Relaxed structures: SnGe4SeTe4

Biaxial strain was applied to SnGe4SeTe4 in the (100) plane. Positive strain is tensile. Indices refer to the conventional cell of the ordered crystal (Cm). The atoms and the rest of the lattice relaxed, so that the only stress is the imposed one.

SnGe4SeTe4 (Cm), -1% biaxial strain in the (100) plane, relaxed in r2SCAN+rVV10:
{"group": "Cm", "cell": {"a": 7.29, "b": 4.136, "c": 18.065, "beta": 96.95}, "sites": [["Ge", "2a", 0.1952, 0, 0.5903], ["Ge", "2a", 0.2949, 0.5, 0.3908], ["Ge", "2a", 0.395, 0, 0.192], ["Ge", "2a", 0.4959, 0.5, 0.9934], ["Se", "2a", 0.4025, 0.5, 0.7009], ["Sn", "2a", 0.0928, 0.5, 0.7812], ["Te", "2a", 0.0045, 0.5, 0.5088], ["Te", "2a", 0.1049, 0, 0.3094], ["Te", "2a", 0.2051, 0.5, 0.1107], ["Te", "2a", 0.3058, 0, 0.9121]]}

SnGe4SeTe4 (Cm), -1% biaxial strain in the (100) plane, relaxed in rVV10:
{"group": "Cm", "cell": {"a": 7.461, "b": 4.237, "c": 18.515, "beta": 96.97}, "sites": [["Ge", "2a", 0.1959, 0, 0.591], ["Ge", "2a", 0.2953, 0.5, 0.391], ["Ge", "2a", 0.3951, 0, 0.1916], ["Ge", "2a", 0.4958, 0.5, 0.9923], ["Se", "2a", 0.4019, 0.5, 0.7007], ["Sn", "2a", 0.0923, 0.5, 0.7805], ["Te", "2a", 0.0051, 0.5, 0.5099], ["Te", "2a", 0.105, 0, 0.3102], ["Te", "2a", 0.205, 0.5, 0.1108], ["Te", "2a", 0.3052, 0, 0.9116]]}

SnGe4SeTe4 (Cm), -2% biaxial strain in the (100) plane, relaxed in r2SCAN+rVV10:
{"group": "Cm", "cell": {"a": 7.361, "b": 4.095, "c": 17.883, "beta": 96.1}, "sites": [["Ge", "2a", 0.1916, 0, 0.5911], ["Ge", "2a", 0.2896, 0.5, 0.3915], ["Ge", "2a", 0.3897, 0, 0.1925], ["Ge", "2a", 0.4923, 0.5, 0.9938], ["Se", "2a", 0.4083, 0.5, 0.7002], ["Sn", "2a", 0.0931, 0.5, 0.7815], ["Te", "2a", 0.0078, 0.5, 0.5085], ["Te", "2a", 0.1074, 0, 0.309], ["Te", "2a", 0.2077, 0.5, 0.11], ["Te", "2a", 0.3091, 0, 0.9114]]}

SnGe4SeTe4 (Cm), -2% biaxial strain in the (100) plane, relaxed in rVV10:
{"group": "Cm", "cell": {"a": 7.525, "b": 4.195, "c": 18.328, "beta": 96.16}, "sites": [["Ge", "2a", 0.1935, 0, 0.5916], ["Ge", "2a", 0.2914, 0.5, 0.3915], ["Ge", "2a", 0.3907, 0, 0.192], ["Ge", "2a", 0.4924, 0.5, 0.9927], ["Se", "2a", 0.406, 0.5, 0.7003], ["Sn", "2a", 0.0916, 0.5, 0.781], ["Te", "2a", 0.0085, 0.5, 0.5096], ["Te", "2a", 0.1076, 0, 0.3097], ["Te", "2a", 0.2071, 0.5, 0.1103], ["Te", "2a", 0.3077, 0, 0.911]]}

SnGe4SeTe4 (Cm), -3% biaxial strain in the (100) plane, relaxed in r2SCAN+rVV10:
{"group": "Cm", "cell": {"a": 7.587, "b": 4.053, "c": 17.703, "beta": 94.68}, "sites": [["Ge", "2a", 0.1745, 0, 0.594], ["Ge", "2a", 0.2734, 0.5, 0.3946], ["Ge", "2a", 0.3758, 0, 0.1954], ["Ge", "2a", 0.481, 0.5, 0.9967], ["Se", "2a", 0.4267, 0.5, 0.6971], ["Sn", "2a", 0.0911, 0.5, 0.7842], ["Te", "2a", 0.0163, 0.5, 0.5057], ["Te", "2a", 0.1163, 0, 0.3063], ["Te", "2a", 0.219, 0.5, 0.107], ["Te", "2a", 0.3225, 0, 0.9085]]}

SnGe4SeTe4 (Cm), -3% biaxial strain in the (100) plane, relaxed in rVV10:
{"group": "Cm", "cell": {"a": 7.766, "b": 4.152, "c": 18.145, "beta": 94.57}, "sites": [["Ge", "2a", 0.1755, 0, 0.5946], ["Ge", "2a", 0.2746, 0.5, 0.3947], ["Ge", "2a", 0.3756, 0, 0.1952], ["Ge", "2a", 0.4802, 0.5, 0.9957], ["Se", "2a", 0.4247, 0.5, 0.6971], ["Sn", "2a", 0.0876, 0.5, 0.7838], ["Te", "2a", 0.0188, 0.5, 0.5065], ["Te", "2a", 0.1184, 0, 0.3067], ["Te", "2a", 0.2196, 0.5, 0.1072], ["Te", "2a", 0.3217, 0, 0.9081]]}

SnGe4SeTe4 (Cm), -3% biaxial strain in the (100) plane, other dimensions held, relaxed in r2SCAN+rVV10:
{"group": "Cm", "cell": {"a": 7.235, "b": 4.053, "c": 17.7, "beta": 97.32}, "sites": [["Ge", "2a", 0.1979, 0, 0.592], ["Ge", "2a", 0.2975, 0.5, 0.3925], ["Ge", "2a", 0.397, 0, 0.1936], ["Ge", "2a", 0.4968, 0.5, 0.9947], ["Se", "2a", 0.3994, 0.5, 0.6987], ["Sn", "2a", 0.0926, 0.5, 0.7822], ["Te", "2a", 0.0036, 0.5, 0.5077], ["Te", "2a", 0.1039, 0, 0.3082], ["Te", "2a", 0.204, 0.5, 0.1093], ["Te", "2a", 0.3039, 0, 0.9105]]}

SnGe4SeTe4 (Cm), -3% biaxial strain in the (100) plane, other dimensions held, relaxed in rVV10:
{"group": "Cm", "cell": {"a": 7.4, "b": 4.152, "c": 18.14, "beta": 97.36}, "sites": [["Ge", "2a", 0.1982, 0, 0.5924], ["Ge", "2a", 0.298, 0.5, 0.3925], ["Ge", "2a", 0.3977, 0, 0.1931], ["Ge", "2a", 0.4973, 0.5, 0.9937], ["Se", "2a", 0.3988, 0.5, 0.6988], ["Sn", "2a", 0.0927, 0.5, 0.7817], ["Te", "2a", 0.0033, 0.5, 0.5087], ["Te", "2a", 0.1036, 0, 0.3089], ["Te", "2a", 0.2036, 0.5, 0.1095], ["Te", "2a", 0.3033, 0, 0.9103]]}
